Relaxed structures: Sr2TiVO6

In Sr2TiVO6, a fraction x of the Sr atoms was replaced by Ba. Every composition used one cell of 10 atoms with 2 of these sites, and the atoms and the lattice relaxed.

Sr2TiVO6 (P4/mmm), spin-polarized, unstable to distortion according to a learned potential, relaxed in WC (SIESTA):
{"group": "P4/mmm", "cell": {"a": 5.469, "c": 3.855}, "sites": [["O", "1a", 0, 0, 0], ["O", "1c", 0.5, 0.5, 0], ["O", "4k", 0.247, 0.247, 0.5], ["Sr", "2f", 0, 0.5, 0], ["Ti", "1d", 0.5, 0.5, 0.5], ["V", "1b", 0, 0, 0.5]]}

BaSrTiVO6 (Pmmm), spin-polarized, unstable to distortion according to a learned potential, relaxed in WC (SIESTA):
{"group": "Pmmm", "cell": {"a": 3.896, "b": 5.533, "c": 5.534}, "sites": [["Ba", "1c", 0, 0, 0.5], ["O", "1a", 0, 0, 0], ["O", "1g", 0, 0.5, 0.5], ["O", "4v", 0.5, 0.2509, 0.2429], ["Sr", "1e", 0, 0.5, 0], ["Ti", "1h", 0.5, 0.5, 0.5], ["V", "1b", 0.5, 0, 0]]}

Ba2TiVO6 (P4/mmm), spin-polarized, unstable to distortion according to a learned potential, relaxed in WC (SIESTA):
{"group": "P4/mmm", "cell": {"a": 5.592, "c": 3.942}, "sites": [["Ba", "2f", 0, 0.5, 0], ["O", "1a", 0, 0, 0], ["O", "1c", 0.5, 0.5, 0], ["O", "4k", 0.2468, 0.2468, 0.5], ["Ti", "1d", 0.5, 0.5, 0.5], ["V", "1b", 0, 0, 0.5]]}
